Crystal record: Fe2As2TeSe (P-1)

Fe2As2TeSe was modelled from FeAsTe (P21/c) by replacing 50% of the Te by Se in an ordered pattern.

How was it computed?
We optimised the atoms and lattice with plane-wave r2SCAN in VASP, keeping the symmetry. For comparison we relaxed it with the hybrid HSE06 (VASP) and PBEsol (VASP).

Computing times, on virtual CPUs of a shared Intel Xeon server
Method | k-points | One run
r2SCAN (VASP) | 5×5×5 | not given
r2SCAN (GPAW) | 5×5×5 | 9.2 min on 8 CPUs
PBEsol (VASP) | 5×5×5 | not given
mBEEF (VASP) | 5×5×5 | not given
mBJ (VASP) | 5×5×5 | not given
HSE06 (VASP) | 3×3×3 | not given
One run is the wall time to compute the 12-atom cell from scratch, at fixed geometry with those k-points, plus any analysis of its bands, orbitals and charges, which differs between methods. Semilocal runs correct the energies, forces and stresses of HSE06 (VASP) for a coarse k-mesh, and a single run's time leaves them out.

The properties listed below are for a state with no moment on Fe. Spin-orbit coupling is left out of the properties listed below, though the crystal holds Te. The HSE06 k-mesh is coarse, which can put its gap about 0.05 eV off.

Where are the atoms?
data_Fe2As2TeSe
_symmetry_space_group_name_H-M 'P-1'
_symmetry_Int_Tables_number 2
_cell_length_a 5.985
_cell_length_b 6.074
_cell_length_c 6.1
_cell_angle_alpha 66.09
_cell_angle_beta 89.26
_cell_angle_gamma 89.23
loop_
_atom_site_label
_atom_site_fract_x
_atom_site_fract_y
_atom_site_fract_z
Fe1 0.4917 0.2234 0.2849
Fe2 0.0047 0.2164 0.794
As1 0.3561 0.146 0.6667
As2 0.1486 0.1463 0.1619
Te1 0.1302 0.6514 0.6348
Se1 0.3738 0.6545 0.1327

What does the calculation predict?
Property | r2SCAN | HSE06 | PBEsol
Band gap (eV) | 0.82 | 1.51 | 0.47
Formation energy (eV/atom) | −0.176 | −0.030 | −0.377
Volume per atom (Å³) | 16.89 | 16.62 | 16.43
Harmonic-mean electron mass (m_e) | n/a | n/a | 1.097

In r2SCAN the gap is indirect; the valence edge is mainly Fe d; the conduction edge is mainly Fe d.

What is known of its stability?
At 0 K, the machine-learned potential PET-OMat-S finds no imaginary vibration at the zone centre. Its r2SCAN energy of mixing from FeAsTe and FeAsSe in the P21/c structure is +19 meV/atom.